Relaxed structures from a DFT study of interstitial H in MgF2 (P42/mnm)

They can include metastable forms and reference structures, such as a clean host or a free molecule. Learned potentials proposed many of the starting structures, and made any amorphous part.

A periodic cell (F52HMg26, net moment 1 μB), relaxed in DD-RSH-CAM:
79
Lattice="9.2388 0 -3.0447 0 4.6194 -9.1341 4.6194 9.2388 0" pbc="T T T"
Mg 6.923 6.931 -10.659
F 8.311 10.1 -10.678
Mg 11.541 11.54 -10.657
F 10.157 12.967 -10.671
F 8.306 5.503 -10.645
F 10.155 8.374 -10.637
H 2.299 4.615 -9.188
Mg 4.654 4.601 -9.135
Mg 9.23 4.612 -9.136
F 6.021 6.031 -9.133
F 10.637 6.025 -9.147
F 1.242 6.204 -9.136
F 3.216 7.822 -9.137
F 7.831 7.825 -9.137
Mg 4.614 9.236 -9.137
Mg 9.225 9.247 -9.132
F 6.012 10.65 -9.134
F 10.63 10.656 -9.129
F 7.983 12.267 -9.132
F 12.451 12.439 -9.134
F 0.894 3.704 -7.618
F 5.541 3.731 -7.597
F 3.71 5.527 -7.618
F 8.326 5.517 -7.617
Mg 6.926 6.931 -7.612
Mg 11.54 6.926 -7.616
Mg 2.294 6.959 -7.608
F 5.523 8.34 -7.614
F 10.143 8.336 -7.616
F 3.706 10.131 -7.613
F 8.314 10.098 -7.59
F 12.947 10.133 -7.614
Mg 6.931 11.514 -7.604
Mg 11.546 11.544 -7.611
F 3.209 3.207 -6.099
F 7.833 3.205 -6.09
Mg 4.615 4.622 -6.09
Mg 9.227 4.627 -6.096
F 6.016 6.032 -6.09
F 10.63 6.035 -6.099
F 3.215 7.825 -6.086
F 7.836 7.816 -6.084
Mg 4.614 9.234 -6.09
Mg 9.238 9.225 -6.087
F 6.014 10.643 -6.083
F 10.633 10.646 -6.093
Mg 2.303 2.306 -4.568
Mg 6.921 2.309 -4.571
F 0.9 3.718 -4.571
F 5.517 3.718 -4.571
F 10.152 3.755 -4.592
F 3.703 5.515 -4.571
F 8.322 5.517 -4.567
Mg 6.924 6.926 -4.566
Mg 11.54 6.921 -4.571
F 5.522 8.337 -4.568
F 10.14 8.335 -4.566
F 8.326 10.134 -4.568
F 12.926 10.122 -4.586
F 6.017 1.412 -3.05
F 3.21 3.211 -3.055
F 7.835 3.197 -3.053
Mg 9.24 4.604 -3.05
F 6.013 6.023 -3.054
F 3.206 7.821 -3.05
Mg 4.609 9.229 -3.05
Mg 9.191 0.012 -3.048
F 1.399 1.404 -3.035
Mg 4.612 4.617 -3.05
F 10.633 6.028 -3.046
F 7.827 7.829 -3.034
F 12.443 7.821 -3.048
Mg 9.237 9.241 -3.048
F 3.724 0.919 -1.526
Mg 2.296 2.34 -1.531
F 5.519 3.72 -1.526
F 3.704 5.512 -1.525
Mg 6.93 6.892 -1.531
F 5.501 8.312 -1.527

A periodic cell (F52HMg26, charge -1), relaxed in HSE06:
79
Lattice="9.2388 0 -3.0447 0 4.6194 -9.1341 4.6194 9.2388 0" pbc="T T T"
F 8.35 5.525 -10.684
Mg 6.956 6.912 -10.664
F 8.271 10.12 -10.717
Mg 11.571 11.58 -10.66
F 10.229 13.024 -10.713
F 10.141 8.379 -10.631
Mg 4.63 9.248 -9.156
H 6.623 13.083 -9.208
Mg 4.638 4.567 -9.126
Mg 9.157 4.661 -9.095
F 6.025 6.016 -9.127
F 10.62 6.022 -9.148
F 1.311 6.167 -9.145
F 7.827 7.841 -9.133
F 3.224 7.857 -9.144
Mg 9.169 9.331 -9.136
F 6.058 10.589 -9.136
F 10.684 10.614 -9.142
F 8.443 12.035 -9.095
F 12.36 12.516 -9.085
Mg 4.84 13.708 -9.148
F 12.94 10.198 -7.663
Mg 6.951 11.683 -7.708
F 3.689 5.525 -7.63
F 8.309 5.564 -7.568
Mg 11.501 6.944 -7.64
Mg 2.284 6.954 -7.627
Mg 6.91 6.954 -7.597
F 5.503 8.32 -7.626
F 10.095 8.338 -7.642
F 3.713 10.16 -7.634
Mg 11.511 11.565 -7.601
F 5.607 3.804 -7.526
F 8.259 10.092 -7.541
F 5.336 12.794 -7.359
F 12.326 7.916 -6.165
F 7.857 3.207 -6.074
F 3.22 3.258 -6.101
Mg 9.232 4.637 -6.069
Mg 4.609 4.661 -6.073
F 10.625 6.039 -6.088
F 5.995 6.065 -6.062
F 3.21 7.849 -6.106
F 7.825 7.832 -6.053
Mg 9.221 9.234 -6.083
Mg 4.628 9.266 -6.121
F 6.052 10.623 -6.1
F 10.639 10.634 -6.085
Mg 2.289 2.325 -4.603
Mg 6.955 2.296 -4.556
F 5.531 3.71 -4.577
F 10.166 3.753 -4.573
F 3.694 5.552 -4.551
F 8.326 5.55 -4.565
Mg 11.573 6.967 -4.582
F 10.139 8.342 -4.559
F 5.497 8.351 -4.598
F 8.33 10.172 -4.559
F 0.888 3.737 -4.54
Mg 6.905 6.949 -4.518
F 12.972 10.142 -4.549
F 1.391 1.408 -3.056
F 6.007 1.431 -3.054
F 3.218 3.223 -3.062
F 7.845 3.226 -3.054
F 10.645 6.049 -3.053
F 12.502 7.829 -3.057
Mg 4.538 9.287 -3.102
Mg 4.644 4.623 -3.047
Mg 9.238 4.637 -3.042
F 6.057 5.983 -3.041
F 7.834 7.884 -3.021
Mg 9.241 9.27 -3.044
F 5.289 8.136 -1.806
F 3.706 0.904 -1.499
Mg 2.303 2.32 -1.532
F 5.518 3.679 -1.528
F 3.706 5.532 -1.545
Mg 6.933 7.068 -1.43

A periodic cell (F52HMg26, charge -1), relaxed in DD-RSH-CAM:
79
Lattice="9.2388 0 -3.0447 0 4.6194 -9.1341 4.6194 9.2388 0" pbc="T T T"
F 8.343 5.529 -10.653
Mg 6.955 6.915 -10.662
F 8.293 10.118 -10.706
Mg 11.57 11.576 -10.661
F 10.216 13.017 -10.707
F 10.139 8.382 -10.636
Mg 4.633 9.248 -9.153
H 6.588 13.068 -9.225
Mg 4.648 4.569 -9.124
Mg 9.162 4.655 -9.091
F 6.036 6.022 -9.124
F 10.627 6.036 -9.141
F 1.331 6.173 -9.144
F 7.82 7.838 -9.129
F 3.223 7.853 -9.144
Mg 9.181 9.32 -9.136
F 6.057 10.599 -9.135
F 10.676 10.632 -9.139
F 8.406 12.068 -9.082
F 12.362 12.5 -9.088
Mg 4.818 13.717 -9.149
F 12.94 10.184 -7.658
Mg 6.942 11.676 -7.699
F 3.705 5.519 -7.626
F 8.314 5.555 -7.571
Mg 11.505 6.943 -7.638
Mg 2.286 6.955 -7.626
Mg 6.913 6.953 -7.596
F 5.505 8.328 -7.623
F 10.101 8.344 -7.636
F 8.285 10.093 -7.551
F 3.718 10.152 -7.63
Mg 11.517 11.566 -7.603
F 5.598 3.796 -7.533
F 5.341 12.822 -7.356
F 12.328 7.895 -6.163
F 3.217 3.249 -6.1
F 7.847 3.206 -6.075
Mg 9.231 4.638 -6.068
Mg 4.614 4.653 -6.077
F 10.629 6.04 -6.09
F 6.005 6.063 -6.064
F 3.206 7.84 -6.109
F 7.822 7.828 -6.056
Mg 9.221 9.236 -6.086
Mg 4.63 9.266 -6.121
F 6.05 10.632 -6.09
F 10.647 10.643 -6.087
Mg 2.293 2.325 -4.599
Mg 6.953 2.297 -4.558
F 5.524 3.719 -4.574
F 10.153 3.756 -4.572
F 3.705 5.541 -4.559
F 8.331 5.542 -4.564
Mg 11.57 6.96 -4.582
F 10.135 8.349 -4.563
F 5.493 8.357 -4.607
F 12.968 10.146 -4.577
F 8.34 10.162 -4.559
F 0.883 3.742 -4.533
Mg 6.909 6.95 -4.525
F 1.397 1.421 -3.059
F 6.017 1.432 -3.053
F 3.213 3.217 -3.057
F 7.836 3.219 -3.053
F 6.053 5.994 -3.057
F 10.652 6.05 -3.054
F 12.491 7.815 -3.058
Mg 4.538 9.278 -3.108
Mg 4.644 4.627 -3.047
Mg 9.233 4.635 -3.039
F 7.827 7.876 -3.02
Mg 9.245 9.266 -3.043
F 5.283 8.158 -1.814
F 3.722 0.9 -1.505
Mg 2.304 2.321 -1.53
F 5.515 3.694 -1.528
F 3.715 5.524 -1.543
Mg 6.917 7.062 -1.44
